Relaxed structures from a DFT study of W on Sc's site in Sc2O3 (Ia-3)

They can include metastable forms and reference structures, such as a clean host or a free molecule. Learned potentials proposed many of the starting structures, and made any amorphous part.

A periodic cell (O48Sc31W, charge +2, atomic moments summing to 0.9 μB), relaxed in r2SCAN:
80
Lattice="0 0 -9.8336 0 9.8336 0 9.8336 0 0" pbc="T T T"
O 6.312 3.636 -8.89
O 1.388 6.232 -8.886
O 8.481 8.548 -8.897
O 3.362 1.204 -8.765
O 0.925 3.545 -8.551
O 5.842 6.322 -8.552
O 8.887 1.397 -8.549
O 3.967 8.479 -8.523
O 6.179 0.945 -8.444
O 3.624 3.938 -8.439
O 8.539 5.866 -8.433
O 1.384 8.945 -8.388
Sc 4.95 2.49 -7.709
Sc 9.817 7.35 -7.715
W 2.818 -0.001 -7.378
Sc 2.109 4.918 -7.376
Sc 7.028 4.919 -7.377
Sc 7.729 9.832 -7.378
Sc 9.817 2.483 -7.04
Sc 4.95 7.345 -7.048
O 1.385 0.888 -6.369
O 8.539 3.97 -6.323
O 3.625 5.899 -6.313
O 6.179 8.887 -6.311
O 3.969 1.353 -6.234
O 5.841 3.513 -6.204
O 0.925 6.291 -6.202
O 8.887 8.435 -6.206
O 3.361 8.629 -5.991
O 8.48 1.285 -5.859
O 1.388 3.603 -5.867
O 6.311 6.2 -5.863
Sc 4.973 0.028 -4.893
Sc 2.464 2.126 -4.887
Sc 7.387 2.811 -4.917
Sc 4.919 4.927 -4.911
Sc 9.822 4.905 -4.916
Sc 2.409 6.989 -4.895
Sc 7.377 7.713 -4.918
Sc 9.814 9.807 -4.897
O 6.317 1.284 -3.991
O 3.525 3.63 -3.984
O 8.442 6.204 -3.978
O 1.407 8.539 -3.978
O 0.946 1.389 -3.652
O 8.893 3.517 -3.633
O 3.968 6.321 -3.637
O 5.85 8.448 -3.632
O 3.643 0.936 -3.54
O 6.204 3.975 -3.531
O 1.287 5.845 -3.528
O 8.552 8.897 -3.526
Sc 4.919 2.471 -2.805
Sc 9.831 7.367 -2.8
Sc 2.122 0.001 -2.461
Sc 7.033 0.001 -2.46
Sc 2.816 4.916 -2.46
Sc 7.719 4.916 -2.462
Sc 9.829 2.466 -2.121
Sc 4.919 7.363 -2.117
O 8.551 0.939 -1.395
O 1.287 3.986 -1.393
O 6.204 5.856 -1.392
O 3.644 8.9 -1.381
O 5.849 1.388 -1.288
O 3.968 3.511 -1.283
O 8.892 6.315 -1.289
O 0.946 8.446 -1.271
O 1.407 1.296 -0.942
O 8.442 3.629 -0.944
O 3.525 6.204 -0.939
O 6.316 8.55 -0.929
Sc 9.815 0.027 -0.025
Sc 7.377 2.122 -0.002
Sc 2.409 2.845 -0.023
Sc 4.918 4.907 -0.01
Sc 9.822 4.928 -0.006
Sc 7.387 7.023 -0.006
Sc 2.463 7.707 -0.037
Sc 4.973 9.807 -0.028

A periodic cell (O96Sc63W, charge +3), relaxed in r2SCAN:
160
Lattice="-9.8336 -9.8336 0 -9.8336 0 -9.8336 0 -9.8336 -9.8336" pbc="T T T"
O -11.125 -11.05 -18.91
O -13.809 -13.35 -18.39
O -16.043 -15.681 -18.27
Sc -12.646 -14.744 -17.203
Sc -11.964 -9.836 -17.149
Sc -14.764 -12.299 -16.861
Sc -9.782 -7.34 -16.818
O -13.457 -10.765 -16.152
O -16.044 -13.808 -16.141
O -10.784 -11.226 -16.102
O -8.534 -8.905 -16.147
O -15.682 -18.27 -16.043
O -13.809 -16.141 -16.044
O -18.27 -16.043 -15.681
O -13.366 -13.458 -15.694
O -11.231 -8.543 -15.75
Sc -12.299 -16.861 -14.763
Sc -14.752 -14.751 -14.751
Sc -17.203 -12.645 -14.744
Sc -12.301 -11.955 -14.745
Sc -9.824 -9.841 -14.744
Sc -7.366 -7.729 -14.728
O -13.35 -18.39 -13.808
O -16.142 -16.044 -13.808
O -11.235 -13.469 -13.815
O -8.448 -11.125 -13.818
O -13.354 -8.547 -13.821
O -10.765 -16.152 -13.457
O -15.694 -13.366 -13.458
O -13.815 -11.235 -13.469
O -8.902 -8.447 -13.471
O -10.774 -6.314 -13.469
O -13.459 -15.695 -13.366
O -8.547 -13.822 -13.353
O -11.123 -10.777 -13.383
O -6.199 -8.893 -13.353
O -18.39 -13.809 -13.349
Sc -14.744 -17.203 -12.645
Sc -9.834 -12.298 -12.64
Sc -16.861 -14.763 -12.299
Sc -11.956 -14.745 -12.3
Sc -2.85 -9.886 -12.327
Sc -12.64 -9.834 -12.298
Sc -7.726 -9.836 -12.287
Sc -11.938 -4.939 -12.302
Sc -9.836 -17.149 -11.964
Sc -14.745 -12.301 -11.955
Sc -4.939 -12.302 -11.938
Sc -9.832 -7.38 -11.942
O -8.542 -15.75 -11.231
O -13.47 -13.815 -11.234
O -16.102 -10.783 -11.227
O -6.197 -10.766 -11.221
O -11.124 -8.894 -11.231
O -8.542 -5.85 -11.22
O -11.05 -18.91 -11.124
O -10.777 -13.382 -11.123
O -8.895 -11.231 -11.124
O -18.911 -11.125 -11.05
O -13.818 -8.448 -11.125
O -3.917 -8.437 -11.125
O -5.846 -6.314 -11.121
O -10.763 -3.52 -11.133
O -11.226 -16.102 -10.784
O -16.152 -13.457 -10.765
O -6.314 -13.468 -10.774
O -13.383 -11.123 -10.777
O -3.521 -11.134 -10.763
O -8.436 -8.544 -10.773
O -11.22 -6.197 -10.766
Sc -12.327 -2.85 -9.885
Sc -7.34 -16.818 -9.783
Sc -9.841 -14.744 -9.823
Sc -12.298 -12.64 -9.833
Sc -17.15 -11.963 -9.836
Sc -7.381 -11.942 -9.832
Sc -14.744 -9.823 -9.841
Sc -9.834 -9.834 -9.834
Sc -4.924 -9.844 -9.826
Sc -12.287 -7.726 -9.836
Sc -2.519 -7.704 -9.831
Sc -7.37 -7.028 -9.835
Sc -9.826 -4.924 -9.844
Sc -4.918 -4.917 -9.834
O -8.448 -13.47 -8.901
O -11.232 -11.124 -8.894
O -16.147 -8.534 -8.904
O -6.285 -8.544 -8.891
O -13.353 -6.199 -8.894
O -3.516 -6.211 -8.903
O -8.441 -3.565 -8.884
O -0.757 -8.543 -8.617
O -8.905 -16.147 -8.534
O -13.822 -13.354 -8.547
O -15.751 -11.231 -8.543
O -5.85 -11.219 -8.543
O -10.773 -8.436 -8.543
O -8.891 -6.285 -8.545
O -8.618 -0.758 -8.543
O -11.126 -13.817 -8.448
O -8.544 -10.774 -8.437
O -13.471 -8.901 -8.447
O -3.566 -8.884 -8.441
O -6.199 -5.853 -8.433
O -11.125 -3.917 -8.437
Sc -9.836 -12.287 -7.725
Sc -14.728 -7.366 -7.729
Sc -4.923 -7.367 -7.712
Sc -9.831 -2.518 -7.704
Sc -7.729 -14.728 -7.365
Sc -11.943 -9.831 -7.38
Sc -7.028 -9.834 -7.37
Sc -7.712 -4.923 -7.367
Sc -2.807 -4.905 -7.368
Sc -16.818 -9.782 -7.34
Sc -9.834 -7.37 -7.027
Sc -4.924 -2.465 -7.022
O -13.469 -10.774 -6.314
O -8.545 -8.891 -6.284
O -1.278 -5.859 -6.318
O -11.121 -5.846 -6.314
O -6.209 -3.973 -6.301
O -8.894 -13.353 -6.198
O -10.766 -11.22 -6.197
O -5.853 -8.433 -6.198
O -3.974 -6.302 -6.209
O -8.902 -3.515 -6.21
O -8.433 -6.199 -5.853
O -3.526 -3.624 -5.859
O -6.318 -1.278 -5.859
O -6.314 -11.121 -5.846
O -11.22 -8.542 -5.85
Sc -12.302 -11.938 -4.94
Sc -9.845 -9.826 -4.923
Sc -4.917 -9.834 -4.917
Sc -7.367 -7.712 -4.922
Sc -2.465 -7.022 -4.923
Sc -9.834 -4.917 -4.917
Sc -4.916 -4.916 -4.916
Sc 0 -4.917 -4.916
Sc -7.369 -2.807 -4.905
Sc -4.917 0 -4.917
O -6.302 -6.209 -3.973
O -1.397 -3.624 -3.986
O -8.437 -11.125 -3.917
O -8.884 -8.441 -3.565
O -5.859 -3.526 -3.624
O -3.986 -1.397 -3.625
O -11.133 -10.763 -3.52
O -6.211 -8.902 -3.515
O -3.624 -5.86 -3.526
Sc -9.886 -12.327 -2.849
Sc -4.904 -7.369 -2.807
Sc -7.704 -9.832 -2.519
Sc -7.022 -4.923 -2.465
O -3.624 -3.986 -1.397
O -5.859 -6.318 -1.278
O -8.543 -8.618 -0.757
Sc -4.917 -4.917 0
W -0.001 0 0

A periodic cell (O96Sc63W, charge +1, atomic moments summing to 1.9 μB), relaxed in r2SCAN:
160
Lattice="-9.8336 -9.8336 0 -9.8336 0 -9.8336 0 -9.8336 -9.8336" pbc="T T T"
O -11.218 -11.089 -18.737
O -13.812 -13.354 -18.38
O -16.043 -15.691 -18.275
Sc -12.645 -14.751 -17.209
Sc -11.959 -9.841 -17.176
Sc -14.76 -12.298 -16.856
Sc -9.813 -7.372 -16.847
O -16.044 -13.816 -16.143
O -13.469 -10.779 -16.14
O -8.544 -8.905 -16.142
O -15.689 -18.271 -16.041
O -13.813 -16.146 -16.042
O -10.778 -11.231 -16.041
O -18.273 -16.045 -15.688
O -13.361 -13.466 -15.691
O -11.226 -8.544 -15.703
Sc -12.293 -16.858 -14.756
Sc -14.75 -14.753 -14.75
Sc -17.211 -12.645 -14.75
Sc -12.297 -11.951 -14.743
Sc -9.833 -9.838 -14.743
Sc -7.374 -7.731 -14.741
O -13.352 -18.383 -13.809
O -16.143 -16.045 -13.812
O -11.23 -13.469 -13.808
O -8.443 -11.125 -13.81
O -13.353 -8.546 -13.816
O -10.769 -16.15 -13.46
O -15.692 -13.362 -13.462
O -13.815 -11.229 -13.462
O -8.898 -8.442 -13.462
O -10.77 -6.308 -13.463
O -13.461 -15.695 -13.36
O -18.383 -13.809 -13.35
O -8.547 -13.817 -13.355
O -11.123 -10.777 -13.358
O -6.202 -8.897 -13.354
Sc -14.746 -17.21 -12.641
Sc -9.834 -12.297 -12.638
Sc -16.856 -14.758 -12.296
Sc -11.944 -14.757 -12.292
Sc -2.818 -9.857 -12.299
Sc -12.641 -9.834 -12.293
Sc -7.728 -9.835 -12.288
Sc -11.938 -4.919 -12.292
Sc -9.821 -17.19 -11.946
Sc -14.746 -12.298 -11.947
Sc -4.924 -12.293 -11.936
Sc -9.833 -7.375 -11.939
O -11.068 -18.797 -11.187
O -8.544 -15.706 -11.228
O -13.463 -13.817 -11.229
O -16.048 -10.779 -11.234
O -6.203 -10.768 -11.223
O -11.123 -8.893 -11.228
O -8.542 -5.854 -11.225
O -10.773 -13.37 -11.12
O -18.77 -11.162 -11.105
O -8.896 -11.229 -11.121
O -13.814 -8.444 -11.125
O -3.943 -8.437 -11.12
O -5.85 -6.314 -11.12
O -10.766 -3.515 -11.122
O -11.223 -16.067 -10.773
O -16.15 -13.46 -10.771
O -6.311 -13.462 -10.77
O -13.363 -11.124 -10.773
O -3.525 -11.122 -10.767
O -8.44 -8.544 -10.771
O -11.225 -6.201 -10.77
Sc -7.37 -16.858 -9.823
Sc -9.836 -14.751 -9.828
Sc -12.293 -12.643 -9.834
Sc -17.192 -11.943 -9.846
Sc -7.377 -11.94 -9.832
Sc -14.749 -9.833 -9.839
Sc -9.834 -9.834 -9.834
Sc -4.92 -9.835 -9.828
Sc -12.291 -7.727 -9.836
Sc -2.476 -7.724 -9.82
Sc -7.375 -7.024 -9.833
Sc -9.832 -4.916 -9.839
Sc -4.917 -4.917 -9.834
Sc -12.298 -2.809 -9.845
O -8.442 -13.467 -8.897
O -11.228 -11.124 -8.897
O -16.143 -8.545 -8.9
O -6.305 -8.543 -8.895
O -13.357 -6.205 -8.897
O -3.518 -6.207 -8.896
O -8.445 -3.601 -8.894
O -0.898 -8.505 -8.563
O -8.902 -16.153 -8.545
O -13.818 -13.354 -8.547
O -15.726 -11.23 -8.547
O -5.854 -11.224 -8.542
O -10.772 -8.438 -8.546
O -8.895 -6.297 -8.547
O -8.599 -0.87 -8.48
O -11.126 -13.814 -8.443
O -8.545 -10.774 -8.439
O -13.465 -8.9 -8.444
O -3.621 -8.889 -8.432
O -6.205 -5.85 -8.439
O -11.124 -3.962 -8.439
Sc -9.835 -12.292 -7.728
Sc -14.744 -7.374 -7.731
Sc -4.922 -7.37 -7.721
Sc -9.847 -2.477 -7.721
Sc -7.73 -14.748 -7.375
Sc -16.85 -9.81 -7.368
Sc -11.94 -9.833 -7.379
Sc -7.027 -9.833 -7.374
Sc -7.724 -4.911 -7.375
Sc -2.812 -4.909 -7.371
Sc -9.834 -7.371 -7.029
Sc -4.922 -2.457 -7.026
O -13.466 -10.77 -6.313
O -8.545 -8.89 -6.309
O -11.121 -5.851 -6.312
O -1.285 -5.858 -6.317
O -6.207 -3.973 -6.307
O -8.898 -13.359 -6.205
O -10.77 -11.225 -6.205
O -5.853 -8.439 -6.205
O -3.976 -6.306 -6.205
O -8.899 -3.518 -6.207
O -6.316 -11.121 -5.851
O -11.225 -8.542 -5.858
O -8.438 -6.199 -5.859
O -3.525 -3.623 -5.855
O -6.316 -1.284 -5.859
Sc -12.294 -11.936 -4.926
Sc -9.835 -9.829 -4.924
Sc -4.917 -9.834 -4.917
Sc -7.371 -7.716 -4.924
Sc -2.457 -7.022 -4.917
Sc -9.834 -4.917 -4.917
Sc -4.917 -4.915 -4.917
Sc -0.001 -4.917 -4.917
Sc -7.375 -2.809 -4.912
Sc -4.917 0 -4.917
O -8.442 -11.123 -3.964
O -6.307 -6.202 -3.977
O -1.395 -3.622 -3.979
O -8.889 -8.437 -3.626
O -5.855 -3.521 -3.626
O -3.979 -1.396 -3.626
O -11.124 -10.762 -3.525
O -6.199 -8.888 -3.527
O -3.624 -5.851 -3.524
Sc -9.855 -12.295 -2.82
Sc -4.908 -7.369 -2.812
Sc -7.709 -9.826 -2.492
Sc -7.023 -4.917 -2.459
O -3.625 -3.977 -1.393
O -5.856 -6.314 -1.287
O -8.45 -8.578 -0.93
Sc -4.917 -4.917 0
W 0 0 0

A periodic cell (O96Sc63W, charge -1, atomic moments summing to 2 μB), relaxed in r2SCAN:
160
Lattice="-9.8336 -9.8336 0 -9.8336 0 -9.8336 0 -9.8336 -9.8336" pbc="T T T"
W -19.516 -19.516 -19.516
O -11.177 -11.078 -18.722
O -13.811 -13.349 -18.38
O -16.051 -15.696 -18.256
Sc -12.65 -14.748 -17.214
Sc -11.948 -9.835 -17.212
Sc -14.754 -12.293 -16.858
Sc -9.749 -7.466 -16.925
O -15.696 -18.256 -16.051
O -16.04 -13.805 -16.141
O -13.468 -10.776 -16.147
O -8.531 -8.941 -16.052
O -13.805 -16.141 -16.04
O -10.785 -11.243 -16.024
O -18.256 -16.051 -15.696
O -13.361 -13.464 -15.688
O -11.21 -8.559 -15.693
Sc -12.293 -16.858 -14.754
Sc -14.756 -14.756 -14.756
Sc -17.214 -12.65 -14.747
Sc -12.295 -11.946 -14.749
Sc -9.84 -9.845 -14.734
Sc -7.377 -7.735 -14.74
O -13.348 -18.38 -13.811
O -16.141 -16.041 -13.806
O -11.226 -13.467 -13.818
O -8.44 -11.132 -13.795
O -13.35 -8.545 -13.822
O -10.776 -16.147 -13.468
O -15.687 -13.361 -13.463
O -13.818 -11.227 -13.467
O -10.767 -6.31 -13.461
O -13.463 -15.688 -13.361
O -6.204 -8.899 -13.355
O -8.9 -8.445 -13.436
O -18.38 -13.812 -13.348
O -8.545 -13.823 -13.35
O -11.128 -10.787 -13.342
Sc -14.747 -17.214 -12.65
Sc -9.831 -12.3 -12.642
Sc -16.857 -14.754 -12.293
Sc -11.945 -14.748 -12.295
Sc -12.641 -9.831 -12.299
Sc -7.728 -9.837 -12.289
Sc -2.781 -9.83 -12.276
Sc -11.939 -4.912 -12.294
Sc -9.835 -17.212 -11.948
Sc -14.748 -12.295 -11.945
Sc -4.911 -12.294 -11.939
Sc -9.833 -7.376 -11.937
O -11.078 -18.721 -11.176
O -8.559 -15.693 -11.21
O -13.467 -13.818 -11.226
O -16.024 -10.785 -11.243
O -6.203 -10.774 -11.229
O -11.118 -8.896 -11.227
O -8.543 -5.859 -11.226
O -10.787 -13.342 -11.128
O -18.722 -11.177 -11.078
O -8.896 -11.228 -11.118
O -13.795 -8.44 -11.131
O -3.979 -8.449 -11.133
O -5.85 -6.316 -11.121
O -10.765 -3.517 -11.113
O -11.243 -16.024 -10.785
O -16.147 -13.468 -10.776
O -6.31 -13.461 -10.767
O -13.341 -11.128 -10.788
O -3.516 -11.114 -10.766
O -8.438 -8.547 -10.764
O -11.228 -6.204 -10.774
Sc -9.844 -14.734 -9.84
Sc -12.299 -12.642 -9.83
Sc -17.212 -11.948 -9.835
Sc -7.376 -11.937 -9.834
Sc -14.734 -9.841 -9.844
Sc -9.833 -9.833 -9.833
Sc -4.921 -9.832 -9.834
Sc -12.288 -7.729 -9.837
Sc -2.482 -7.712 -9.847
Sc -7.376 -7.024 -9.834
Sc -9.833 -4.921 -9.832
Sc -4.921 -4.913 -9.827
Sc -12.276 -2.782 -9.829
Sc -7.466 -16.926 -9.749
O -8.445 -13.436 -8.899
O -11.228 -11.118 -8.896
O -16.052 -8.531 -8.941
O -6.32 -8.545 -8.898
O -13.355 -6.204 -8.899
O -3.535 -6.199 -8.894
O -8.438 -3.662 -8.902
O -15.693 -11.211 -8.56
O -8.941 -16.052 -8.531
O -13.823 -13.351 -8.545
O -5.859 -11.226 -8.544
O -10.764 -8.439 -8.546
O -1.063 -8.384 -8.539
O -8.899 -6.32 -8.545
O -11.132 -13.795 -8.44
O -8.546 -10.765 -8.439
O -13.436 -8.9 -8.445
O -3.662 -8.903 -8.438
O -6.21 -5.857 -8.439
O -11.133 -3.98 -8.448
O -8.538 -1.064 -8.385
Sc -9.836 -12.288 -7.728
Sc -14.741 -7.378 -7.736
Sc -4.92 -7.375 -7.726
Sc -9.847 -2.482 -7.712
Sc -16.926 -9.749 -7.466
Sc -7.735 -14.741 -7.378
Sc -11.937 -9.834 -7.375
Sc -7.024 -9.833 -7.375
Sc -7.726 -4.92 -7.375
Sc -2.801 -4.921 -7.368
Sc -9.833 -7.376 -7.023
Sc -4.937 -2.436 -7.028
O -13.461 -10.768 -6.31
O -8.545 -8.899 -6.319
O -11.121 -5.851 -6.316
O -1.282 -5.86 -6.318
O -6.205 -3.978 -6.311
O -8.899 -13.355 -6.204
O -10.774 -11.229 -6.203
O -5.857 -8.439 -6.21
O -3.978 -6.312 -6.205
O -8.894 -3.535 -6.199
O -6.316 -11.121 -5.851
O -11.226 -8.544 -5.859
O -8.439 -6.211 -5.857
O -3.525 -3.623 -5.853
O -6.318 -1.282 -5.86
Sc -12.294 -11.94 -4.912
Sc -9.832 -9.834 -4.921
Sc -4.913 -9.828 -4.921
Sc -7.374 -7.726 -4.919
Sc -2.435 -7.028 -4.937
Sc -9.828 -4.921 -4.913
Sc -4.915 -4.915 -4.915
Sc -0.002 -4.936 -4.933
Sc -7.368 -2.802 -4.921
Sc -4.933 -0.002 -4.935
O -8.448 -11.134 -3.979
O -6.312 -6.205 -3.978
O -1.386 -3.621 -3.971
O -8.903 -8.438 -3.662
O -5.853 -3.525 -3.622
O -3.971 -1.387 -3.621
O -11.114 -10.766 -3.516
O -6.199 -8.894 -3.535
O -3.622 -5.854 -3.525
Sc -9.829 -12.277 -2.781
Sc -4.92 -7.368 -2.801
Sc -7.712 -9.848 -2.482
Sc -7.028 -4.937 -2.435
O -3.621 -3.972 -1.386
O -5.86 -6.318 -1.282
O -8.384 -8.539 -1.063
Sc -4.935 -4.933 -0.002

A periodic cell (O96Sc63W, atomic moments summing to 2.8 μB), relaxed in r2SCAN:
160
Lattice="-9.8336 -9.8336 0 -9.8336 0 -9.8336 0 -9.8336 -9.8336" pbc="T T T"
O -11.235 -11.116 -18.71
O -13.812 -13.354 -18.38
O -16.04 -15.689 -18.273
Sc -12.645 -14.75 -17.212
Sc -11.941 -9.83 -17.202
Sc -14.753 -12.291 -16.857
Sc -9.828 -7.378 -16.861
O -16.041 -13.812 -16.143
O -13.461 -10.771 -16.143
O -8.546 -8.898 -16.143
O -15.69 -18.272 -16.039
O -13.813 -16.144 -16.04
O -10.772 -11.229 -16.034
O -18.273 -16.04 -15.69
O -13.358 -13.462 -15.691
O -11.223 -8.542 -15.689
Sc -12.292 -16.856 -14.752
Sc -14.751 -14.751 -14.751
Sc -17.213 -12.644 -14.75
Sc -12.293 -11.942 -14.75
Sc -9.835 -9.835 -14.749
Sc -7.376 -7.727 -14.749
O -13.354 -18.38 -13.812
O -16.144 -16.04 -13.811
O -11.227 -13.461 -13.812
O -8.441 -11.124 -13.811
O -13.356 -8.545 -13.815
O -10.772 -16.142 -13.461
O -15.69 -13.357 -13.462
O -13.813 -11.227 -13.463
O -8.895 -8.443 -13.461
O -10.771 -6.309 -13.461
O -13.462 -15.69 -13.357
O -18.381 -13.812 -13.353
O -8.545 -13.814 -13.355
O -11.123 -10.773 -13.356
O -6.206 -8.897 -13.358
Sc -14.749 -17.213 -12.644
Sc -9.834 -12.292 -12.643
Sc -16.856 -14.751 -12.291
Sc -11.942 -14.748 -12.291
Sc -12.643 -9.834 -12.293
Sc -7.726 -9.836 -12.291
Sc -2.806 -9.84 -12.29
Sc -11.941 -4.917 -12.291
Sc -9.831 -17.202 -11.941
Sc -14.749 -12.292 -11.941
Sc -4.918 -12.292 -11.939
Sc -9.833 -7.376 -11.941
O -11.116 -18.71 -11.234
O -8.543 -15.69 -11.223
O -13.462 -13.812 -11.226
O -16.034 -10.772 -11.229
O -6.206 -10.772 -11.225
O -11.122 -8.895 -11.227
O -8.544 -5.856 -11.227
O -10.773 -13.354 -11.122
O -18.711 -11.234 -11.115
O -8.896 -11.227 -11.122
O -13.81 -8.442 -11.124
O -3.978 -8.446 -11.124
O -5.853 -6.311 -11.123
O -10.769 -3.524 -11.12
O -11.229 -16.034 -10.772
O -16.144 -13.46 -10.77
O -6.31 -13.461 -10.77
O -13.355 -11.123 -10.773
O -3.525 -11.121 -10.769
O -8.44 -8.546 -10.773
O -11.225 -6.205 -10.772
Sc -7.378 -16.862 -9.829
Sc -9.836 -14.748 -9.835
Sc -12.293 -12.642 -9.832
Sc -17.203 -11.94 -9.829
Sc -7.377 -11.941 -9.832
Sc -14.749 -9.835 -9.835
Sc -9.834 -9.834 -9.834
Sc -4.919 -9.832 -9.831
Sc -12.291 -7.727 -9.835
Sc -2.466 -7.726 -9.838
Sc -7.376 -7.025 -9.835
Sc -9.832 -4.919 -9.832
Sc -4.917 -4.917 -9.834
Sc -12.291 -2.805 -9.839
O -8.443 -13.462 -8.895
O -11.228 -11.121 -8.894
O -16.144 -8.546 -8.898
O -6.313 -8.544 -8.894
O -13.359 -6.207 -8.897
O -3.525 -6.207 -8.897
O -8.439 -3.633 -8.896
O -0.958 -8.433 -8.552
O -8.9 -16.144 -8.547
O -13.815 -13.356 -8.545
O -15.69 -11.222 -8.543
O -5.858 -11.225 -8.543
O -10.772 -8.44 -8.546
O -8.896 -6.314 -8.545
O -11.124 -13.811 -8.441
O -8.546 -10.772 -8.44
O -13.462 -8.895 -8.442
O -3.633 -8.896 -8.438
O -6.206 -5.856 -8.441
O -11.125 -3.977 -8.444
O -8.553 -0.957 -8.433
Sc -9.835 -12.292 -7.726
Sc -14.751 -7.376 -7.728
Sc -4.919 -7.376 -7.726
Sc -9.837 -2.465 -7.725
Sc -7.728 -14.75 -7.377
Sc -16.862 -9.828 -7.377
Sc -11.942 -9.832 -7.376
Sc -7.025 -9.833 -7.374
Sc -7.727 -4.919 -7.376
Sc -2.812 -4.916 -7.376
Sc -9.835 -7.375 -7.024
Sc -4.919 -2.455 -7.023
O -13.462 -10.771 -6.309
O -8.545 -8.894 -6.312
O -11.123 -5.853 -6.312
O -1.288 -5.856 -6.314
O -6.207 -3.977 -6.31
O -8.897 -13.359 -6.206
O -10.773 -11.224 -6.206
O -5.855 -8.44 -6.205
O -3.978 -6.31 -6.206
O -8.897 -3.525 -6.206
O -6.312 -11.122 -5.853
O -11.227 -8.543 -5.856
O -8.441 -6.206 -5.855
O -3.524 -3.627 -5.856
O -6.314 -1.287 -5.856
Sc -12.293 -11.94 -4.918
Sc -9.833 -9.832 -4.919
Sc -4.917 -9.834 -4.917
Sc -7.376 -7.726 -4.918
Sc -2.456 -7.023 -4.917
Sc -9.834 -4.917 -4.917
Sc -4.917 -4.917 -4.917
Sc 0 -4.917 -4.917
Sc -7.377 -2.811 -4.916
Sc -4.917 0 -4.917
O -8.445 -11.125 -3.979
O -6.31 -6.206 -3.977
O -1.395 -3.627 -3.977
O -8.896 -8.439 -3.633
O -5.856 -3.523 -3.627
O -3.979 -1.395 -3.628
O -11.121 -10.77 -3.525
O -6.207 -8.897 -3.524
O -3.627 -5.856 -3.524
Sc -9.839 -12.289 -2.805
Sc -4.915 -7.377 -2.81
Sc -7.727 -9.838 -2.465
Sc -7.023 -4.917 -2.455
O -3.628 -3.978 -1.395
O -5.856 -6.314 -1.288
O -8.434 -8.552 -0.957
Sc -4.918 -4.917 0
W 0 0 0
